Relaxed structures: Co3V2Si4

The amount of Pd in Co3V2Si4 was varied, by putting it in place of one Co atom (next to 4 Si and 4 V) in cells of 36 and 18 atoms. In each cell the atoms and the lattice relaxed.

Co3V2Si4 (P-3m1), relaxed in LAK (VASP):
{"group": "P-3m1", "cell": {"a": 3.776, "c": 9.744}, "sites": [["Co", "1b", 0, 0, 0.5], ["Co", "2d", "1/3", "2/3", 0.1707], ["Si", "2c", 0, 0, 0.2604], ["Si", "2d", "1/3", "2/3", 0.4136], ["V", "2d", "1/3", "2/3", 0.9034]]}

Pd substituting for Co (next to 4 Si and 4 V) in Co3V2Si4 (P-3m1), 8.33% Pd, relaxed in PBEsol (VASP):
{"group": "P3m1", "cell": {"a": 7.518, "c": 9.671}, "sites": [["Co", "1b", "1/3", "2/3", 0.1726], ["Co", "1c", "2/3", "1/3", 0.498], ["Co", "3d", 0.1673, 0.3346, 0.4997], ["Co", "3d", 0.3328, 0.1664, 0.1713], ["Co", "3d", 0.5014, 0.0028, 0.8291], ["Pd", "1a", 0, 0, 0.8319], ["Si", "1a", 0, 0, 0.5757], ["Si", "1b", "1/3", "2/3", 0.4136], ["Si", "1c", "2/3", "1/3", 0.2567], ["Si", "1c", "2/3", "1/3", 0.7353], ["Si", "3d", 0.1669, 0.3338, 0.2587], ["Si", "3d", 0.1727, 0.3454, 0.7391], ["Si", "3d", 0.3336, 0.1668, 0.4139], ["Si", "3d", 0.5005, 0.0011, 0.5835], ["V", "1a", 0, 0, 0.1013], ["V", "1b", "1/3", "2/3", 0.9081], ["V", "3d", 0.0029, 0.5014, 0.0962], ["V", "3d", 0.3553, 0.1776, 0.9105]]}

Pd substituting for Co (next to 4 Si and 4 V) in Co3V2Si4 (P-3m1), 16.7% Pd, relaxed in PBEsol (VASP):
18
Lattice="1.8919 -3.2769 0 1.8919 3.2769 0 0 0 19.4089" pbc="T T T"
V 1.892 -1.092 0.86
Co 1.892 1.092 1.553
Si 0 0 2.385
Si 1.892 1.092 3.896
Co 0 0 4.725
Si 1.892 -1.092 5.475
Si 0 0 6.994
Pd 1.892 -1.092 8.03
V 1.892 1.092 9.05
V 1.892 -1.092 10.765
Co 1.892 1.092 11.523
Si 0 0 12.314
Si 1.892 1.092 13.849
Co 0 0 14.637
Si 1.892 -1.092 15.42
Si 0 0 16.957
Co 1.892 -1.092 17.777
V 1.892 1.092 18.47

Pd substituting for Co (next to 4 Si and 4 V) in Co3V2Si4 (P-3m1), 16.7% Pd, relaxed in LAK (VASP):
18
Lattice="1.9164 -3.3193 0 1.9164 3.3193 0 0 0 19.5628" pbc="T T T"
V 1.916 -1.106 0.882
Co 1.916 1.106 1.568
Si 0 0 2.418
Si 1.916 1.106 3.937
Co 0 0 4.761
Si 1.916 -1.106 5.502
Si 0 0 7.032
Pd 1.916 -1.106 8.091
V 1.916 1.106 9.092
V 1.916 -1.106 10.914
Co 1.916 1.106 11.676
Si 0 0 12.43
Si 1.916 1.106 14.013
Co 0 0 14.754
Si 1.916 -1.106 15.495
Si 0 0 17.071
Co 1.916 -1.106 17.867
V 1.916 1.106 18.564
